Relaxed structures: Hf3Si2

In Hf3Si2, one Si atom in 12 was replaced by Nb or Rh. All runs used one cell of 30 atoms, in which the atoms and the lattice relaxed.

Nb substituting for Si in Hf3Si2 (P4/mbm), 1 in 12, relaxed in r2SCAN:
{"group": "Amm2", "cell": {"a": 10.904, "b": 9.968, "c": 10.063}, "sites": [["Hf", "2b", 0.5, 0, 0.3265], ["Hf", "2b", 0.5, 0, 0.6748], ["Hf", "4c", 0.169, 0, 0.3294], ["Hf", "4c", 0.1704, 0, 0.6638], ["Hf", "4d", 0, 0.2499, 0.747], ["Hf", "4e", 0.5, 0.1709, 0.9995], ["Hf", "8f", 0.1696, 0.1761, 0.0053], ["Hf", "8f", 0.3365, 0.2496, 0.2498], ["Nb", "2a", 0, 0, 0.8736], ["Si", "2a", 0, 0, 0.132], ["Si", "4c", 0.3292, 0, 0.8759], ["Si", "4c", 0.335, 0, 0.1252], ["Si", "4d", 0, 0.1227, 0.4965], ["Si", "8f", 0.3372, 0.1243, 0.4994]]}

Nb substituting for Si in Hf3Si2 (P4/mbm), 1 in 12, relaxed in PBEsol:
{"group": "Amm2", "cell": {"a": 10.812, "b": 9.91, "c": 10.001}, "sites": [["Hf", "2b", 0.5, 0, 0.3257], ["Hf", "2b", 0.5, 0, 0.6755], ["Hf", "4c", 0.1689, 0, 0.3291], ["Hf", "4c", 0.1711, 0, 0.6646], ["Hf", "4d", 0, 0.2498, 0.7472], ["Hf", "4e", 0.5, 0.1712, 0.9995], ["Hf", "8f", 0.1693, 0.1759, 0.0052], ["Hf", "8f", 0.3361, 0.2497, 0.2497], ["Nb", "2a", 0, 0, 0.8733], ["Si", "2a", 0, 0, 0.1319], ["Si", "4c", 0.3296, 0, 0.8758], ["Si", "4c", 0.3349, 0, 0.1253], ["Si", "4d", 0, 0.1227, 0.497], ["Si", "8f", 0.3374, 0.1245, 0.4992]]}

Nb substituting for Si in Hf3Si2 (P4/mbm), 1 in 12, relaxed in r2SCAN+SOC:
{"group": "Amm2", "cell": {"a": 10.897, "b": 9.96, "c": 10.055}, "sites": [["Hf", "2b", 0.5, 0, 0.3266], ["Hf", "2b", 0.5, 0, 0.6747], ["Hf", "4c", 0.1691, 0, 0.3295], ["Hf", "4c", 0.1705, 0, 0.6635], ["Hf", "4d", 0, 0.2499, 0.7471], ["Hf", "4e", 0.5, 0.1707, 0.9995], ["Hf", "8f", 0.1696, 0.176, 0.0054], ["Hf", "8f", 0.3365, 0.2497, 0.2498], ["Nb", "2a", 0, 0, 0.8735], ["Si", "2a", 0, 0, 0.1321], ["Si", "4c", 0.3291, 0, 0.8758], ["Si", "4c", 0.335, 0, 0.1254], ["Si", "4d", 0, 0.1228, 0.4965], ["Si", "8f", 0.3372, 0.1244, 0.4994]]}

Nb substituting for Si in Hf3Si2 (P4/mbm), 1 in 12, relaxed in HSE12s:
{"group": "Amm2", "cell": {"a": 10.94, "b": 9.995, "c": 10.085}, "sites": [["Hf", "2b", 0.5, 0, 0.3271], ["Hf", "2b", 0.5, 0, 0.6741], ["Hf", "4c", 0.1691, 0, 0.3296], ["Hf", "4c", 0.1691, 0, 0.6638], ["Hf", "4d", 0, 0.2499, 0.7468], ["Hf", "4e", 0.5, 0.1706, 0.9998], ["Hf", "8f", 0.1698, 0.1761, 0.0051], ["Hf", "8f", 0.3371, 0.2495, 0.2498], ["Nb", "2a", 0, 0, 0.8751], ["Si", "2a", 0, 0, 0.1319], ["Si", "4c", 0.3288, 0, 0.8754], ["Si", "4c", 0.335, 0, 0.1256], ["Si", "4d", 0, 0.1229, 0.4959], ["Si", "8f", 0.337, 0.1245, 0.4997]]}

Nb substituting for Si in Hf3Si2 (P4/mbm), 1 in 12, relaxed in HSE06:
{"group": "Amm2", "cell": {"a": 10.924, "b": 9.994, "c": 10.083}, "sites": [["Hf", "2b", 0.5, 0, 0.3271], ["Hf", "2b", 0.5, 0, 0.674], ["Hf", "4c", 0.169, 0, 0.664], ["Hf", "4c", 0.1692, 0, 0.3296], ["Hf", "4d", 0, 0.2498, 0.7466], ["Hf", "4e", 0.5, 0.1707, 0.9998], ["Hf", "8f", 0.1698, 0.176, 0.005], ["Hf", "8f", 0.3374, 0.2495, 0.2498], ["Nb", "2a", 0, 0, 0.8752], ["Si", "2a", 0, 0, 0.1322], ["Si", "4c", 0.3289, 0, 0.8752], ["Si", "4c", 0.335, 0, 0.1258], ["Si", "4d", 0, 0.123, 0.4957], ["Si", "8f", 0.337, 0.1246, 0.4997]]}

Rh substituting for Si in Hf3Si2 (P4/mbm), 1 in 12, relaxed in r2SCAN:
{"group": "Amm2", "cell": {"a": 11.034, "b": 9.89, "c": 9.93}, "sites": [["Hf", "2b", 0.5, 0, 0.3266], ["Hf", "2b", 0.5, 0, 0.6733], ["Hf", "4c", 0.1685, 0, 0.3255], ["Hf", "4c", 0.1692, 0, 0.6711], ["Hf", "4d", 0, 0.2442, 0.7504], ["Hf", "4e", 0.5, 0.1728, 0], ["Hf", "8f", 0.1689, 0.1745, 0.0025], ["Hf", "8f", 0.3356, 0.25, 0.7494], ["Rh", "2a", 0, 0, 0.8767], ["Si", "2a", 0, 0, 0.1267], ["Si", "4c", 0.3337, 0, 0.8765], ["Si", "4c", 0.3342, 0, 0.1237], ["Si", "4d", 0, 0.1237, 0.4979], ["Si", "8f", 0.3349, 0.1238, 0.4997]]}

Rh substituting for Si in Hf3Si2 (P4/mbm), 1 in 12, relaxed in PBEsol:
{"group": "Amm2", "cell": {"a": 10.931, "b": 9.838, "c": 9.877}, "sites": [["Hf", "2b", 0.5, 0, 0.3259], ["Hf", "2b", 0.5, 0, 0.6739], ["Hf", "4c", 0.1683, 0, 0.3252], ["Hf", "4c", 0.1694, 0, 0.6718], ["Hf", "4d", 0, 0.2442, 0.7503], ["Hf", "4e", 0.5, 0.1732, 0.0001], ["Hf", "8f", 0.1689, 0.1745, 0.0024], ["Hf", "8f", 0.335, 0.2499, 0.7495], ["Rh", "2a", 0, 0, 0.8767], ["Si", "2a", 0, 0, 0.1266], ["Si", "4c", 0.3339, 0, 0.8765], ["Si", "4c", 0.3342, 0, 0.124], ["Si", "4d", 0, 0.1238, 0.4978], ["Si", "8f", 0.335, 0.1239, 0.4995]]}

Rh substituting for Si in Hf3Si2 (P4/mbm), 1 in 12, relaxed in r2SCAN+SOC:
{"group": "Amm2", "cell": {"a": 11.029, "b": 9.883, "c": 9.922}, "sites": [["Hf", "2b", 0.5, 0, 0.3267], ["Hf", "2b", 0.5, 0, 0.6732], ["Hf", "4c", 0.1685, 0, 0.3257], ["Hf", "4c", 0.1691, 0, 0.671], ["Hf", "4d", 0, 0.2444, 0.7503], ["Hf", "4e", 0.5, 0.1726, 0], ["Hf", "8f", 0.1689, 0.1744, 0.0025], ["Hf", "8f", 0.3355, 0.25, 0.7495], ["Rh", "2a", 0, 0, 0.8767], ["Si", "2a", 0, 0, 0.1268], ["Si", "4c", 0.3337, 0, 0.8763], ["Si", "4c", 0.3342, 0, 0.1239], ["Si", "4d", 0, 0.1238, 0.4978], ["Si", "8f", 0.335, 0.124, 0.4997]]}

Rh substituting for Si in Hf3Si2 (P4/mbm), 1 in 12, relaxed in HSE12s:
{"group": "Amm2", "cell": {"a": 11.085, "b": 9.903, "c": 9.946}, "sites": [["Hf", "2b", 0.5, 0, 0.3272], ["Hf", "2b", 0.5, 0, 0.6729], ["Hf", "4c", 0.1688, 0, 0.3256], ["Hf", "4c", 0.1691, 0, 0.6704], ["Hf", "4d", 0, 0.2429, 0.7509], ["Hf", "4e", 0.5, 0.1724, 0], ["Hf", "8f", 0.169, 0.1744, 0.0027], ["Hf", "8f", 0.3365, 0.25, 0.7493], ["Rh", "2a", 0, 0, 0.8768], ["Si", "2a", 0, 0, 0.1264], ["Si", "4c", 0.3335, 0, 0.8762], ["Si", "4c", 0.3343, 0, 0.124], ["Si", "4d", 0, 0.124, 0.4977], ["Si", "8f", 0.335, 0.1241, 0.4997]]}

Rh substituting for Si in Hf3Si2 (P4/mbm), 1 in 12, relaxed in HSE06:
{"group": "Amm2", "cell": {"a": 11.066, "b": 9.905, "c": 9.948}, "sites": [["Hf", "2b", 0.5, 0, 0.3274], ["Hf", "2b", 0.5, 0, 0.6727], ["Hf", "4c", 0.1689, 0, 0.3256], ["Hf", "4c", 0.1691, 0, 0.6704], ["Hf", "4d", 0, 0.2429, 0.7508], ["Hf", "4e", 0.5, 0.1724, 0], ["Hf", "8f", 0.1692, 0.1744, 0.0028], ["Hf", "8f", 0.337, 0.25, 0.7493], ["Rh", "2a", 0, 0, 0.8765], ["Si", "2a", 0, 0, 0.1266], ["Si", "4c", 0.3335, 0, 0.8762], ["Si", "4c", 0.3344, 0, 0.1241], ["Si", "4d", 0, 0.1242, 0.4977], ["Si", "8f", 0.335, 0.1242, 0.4997]]}
